Computed properties of Hg2Be2SSe3 (P3m1)

Hg2Be2SSe3 was built from Cd2Zn2SSe3 (P3m1; itself made from CdSe by substitution) by replacing Zn by Mg, then replacing Mg by Be, then replacing Cd by Hg.

The geometry is from r2SCAN (our DFT code, 500 eV cutoff) under symmetry constraints. Single-point runs followed with G0W0@HSE06 (VASP).

Computing times, on virtual CPUs of a shared AMD EPYC server
Method | k-points | One run
r2SCAN (our DFT code) | 8×8×2 | 56 s on 1 CPU
r2SCAN (VASP) | 8×8×2 | not given
TM (VASP) | 8×8×2 | not given
B3LYP (VASP) | 4×4×1 | not given
HSE06 (VASP) | 4×4×1 | not given
G0W0@HSE06 (VASP) | 4×4×1 | not given
evGW@r2SCAN (VASP) | 4×4×1 | not given
One run is the wall time to compute the 8-atom cell from scratch, at fixed geometry with those k-points, plus any analysis of its bands, orbitals and charges, which differs between methods.

The G0W0@HSE06 gap is rough, as its basis and k-mesh aren't fully converged. Spin-orbit coupling is left out of the properties listed below, though the crystal holds Hg. The formation energy's elemental references include the S8 molecule.

The crystal is trigonal (P3m1). Its primitive cell in JSON:
{"lattice_angstrom": [[3.9047, 0.0, 0.0], [-1.9523, 3.3815, 0.0], [0.0, 0.0, 13.3827]], "species": ["S", "Be", "Be", "Se", "Se", "Se", "Hg", "Hg"], "fractional": [[0.0, 0.0, 0.8951], [0.6667, 0.3333, 0.5219], [0.0, 0.0, 0.7416], [0.0, 0.0, 0.4702], [0.6667, 0.3333, 0.1755], [0.6667, 0.3333, 0.6874], [0.0, 0.0, 0.2771], [0.6667, 0.3333, 0.9829]]}

Method | Band gap (eV) | Formation energy (eV/atom) | Volume per atom (Å³)
r2SCAN | 0.42 | −0.503 | 22.09
G0W0@HSE06 | 1.11 | n/a | n/a

In r2SCAN the gap is direct; the valence edge is mainly Se p. evGW@r2SCAN tends to overestimate gaps. The self-consistent evGW@r2SCAN in the program VASP gives a band gap of 0.87 eV. Local-orbital PBEsol in the program GPAW disagrees on the band gap, giving 0.00 eV. LDA in the program Quantum ESPRESSO disagrees on the band gap, giving 0.00 eV. mBJ+SOC in the program VASP has no result, as it failed a test of convergence.

At 0 K, r2SCAN finds no imaginary vibration at the zone centre, though the machine-learned potential PET-OMAD-S finds a vibration that is very soft or unstable.